Orthorhombic KBiHf2O6 from first principles

This crystal was built from KLaHf2O6 (Pmm2; itself made from BaTiO3 by substitution) by replacing La by Bi.

PBEsol: plane-wave DFT (VASP), gave the structure
HSE06@PBE: hybrid DFT (GPAW), at the PBEsol geometry
PET-OMat-S: machine-learned potential, relaxed for itself

Computing times, on virtual CPUs of a shared server
Method | k-points | One run
PBEsol (VASP) | 8×4×8 | not given
r2SCAN (VASP) | 8×4×8 | not given
HSE06@PBE (GPAW) | 5×2×5 | 6.4 min on 4 CPUs
PET-OMat-S | n/a | under 1 s on 1 CPU
One run is the wall time to compute the 10-atom cell from scratch, at fixed geometry with those k-points, plus any analysis of its bands, orbitals and charges, which differs between methods.

A machine-learned potential finds that this structure, once disturbed, distorts and gains at least 11 meV per atom. The HSE06@PBE k-mesh misses a band edge, which was reached by a step of 0.16 eV along the PBEsol bands. Spin-orbit coupling is left out of the properties listed below, though the crystal holds Bi.

data_KBiHf2O6
_symmetry_space_group_name_H-M 'Pmm2'
_symmetry_Int_Tables_number 25
_cell_length_a 4.068
_cell_length_b 8.251
_cell_length_c 4.138
_cell_angle_alpha 90
_cell_angle_beta 90
_cell_angle_gamma 90
loop_
_atom_site_label
_atom_site_fract_x
_atom_site_fract_y
_atom_site_fract_z
O1 0.5 0.2158 0.96
O2 0 0 0.0027
O3 0 0.2408 0.437
O4 0 0.5 0.9356
K1 0.5 0.5 0.4165
Bi1 0.5 0 0.2985
Hf1 0 0.2565 0.9164

Bi has 4 O at 2.27 to 2.37 Å.

Property | Method and value
Band gap (eV) | PBEsol gives 3.34, HSE06@PBE gives 4.93
Formation energy (eV/atom) | PBEsol gives −2.790
Volume per atom (Å³) | PBEsol gives 13.89, PET-OMat-S gives 14.35

In PBEsol the gap is indirect; the valence edge is mainly O p; the conduction edge is mainly Bi p and O p.

At 0 K, PET-OMat-S finds it unstable, with imaginary vibration at the zone centre (down to 38i cm⁻¹).